Relaxed structures: Au2Ag3In3

A uniaxial stress strained Au2Ag3In3 along [100]. Positive strain is tensile. Indices refer to the conventional cell of the ordered crystal (Pmm2). The atoms and the rest of the lattice relaxed, so that the only stress is the imposed one.

Au2Ag3In3 (Pmm2), -1.5% uniaxial strain along [100], relaxed in PBEsol (VASP):
{"group": "Pmm2", "cell": {"a": 3.098, "b": 9.448, "c": 5.097}, "sites": [["Ag", "1b", 0, 0.5, 0.3262], ["Ag", "2h", 0.5, 0.2555, 0.1787], ["Au", "1c", 0.5, 0, 0.8122], ["Au", "1d", 0.5, 0.5, 0.8412], ["In", "1a", 0, 0, 0.2997], ["In", "2g", 0, 0.259, 0.6816]]}

Au2Ag3In3 (Pmm2), -3% uniaxial strain along [100], relaxed in PBEsol (VASP):
{"group": "Pmm2", "cell": {"a": 3.051, "b": 9.397, "c": 5.203}, "sites": [["Ag", "1b", 0, 0.5, 0.3306], ["Ag", "2h", 0.5, 0.2551, 0.1777], ["Au", "1c", 0.5, 0, 0.8106], ["Au", "1d", 0.5, 0.5, 0.848], ["In", "1a", 0, 0, 0.2966], ["In", "2g", 0, 0.2584, 0.6793]]}

Au2Ag3In3 (Pmm2), -4.5% uniaxial strain along [100], relaxed in PBEsol (VASP):
{"group": "Pmm2", "cell": {"a": 3.004, "b": 9.843, "c": 5.047}, "sites": [["Ag", "1b", 0, 0.5, 0.3251], ["Ag", "2h", 0.5, 0.2566, 0.1746], ["Au", "1c", 0.5, 0, 0.8218], ["Au", "1d", 0.5, 0.5, 0.8385], ["In", "1a", 0, 0, 0.3112], ["In", "2g", 0, 0.2615, 0.6771]]}

Au2Ag3In3 (Pmm2), -4.5% uniaxial strain along [100], other dimensions held, relaxed in PBEsol (VASP):
{"group": "Pmm2", "cell": {"a": 3.004, "b": 9.408, "c": 5.064}, "sites": [["Ag", "1b", 0, 0.5, 0.3292], ["Ag", "2h", 0.5, 0.2546, 0.1774], ["Au", "1c", 0.5, 0, 0.8129], ["Au", "1d", 0.5, 0.5, 0.8427], ["In", "1a", 0, 0, 0.3023], ["In", "2g", 0, 0.2584, 0.679]]}
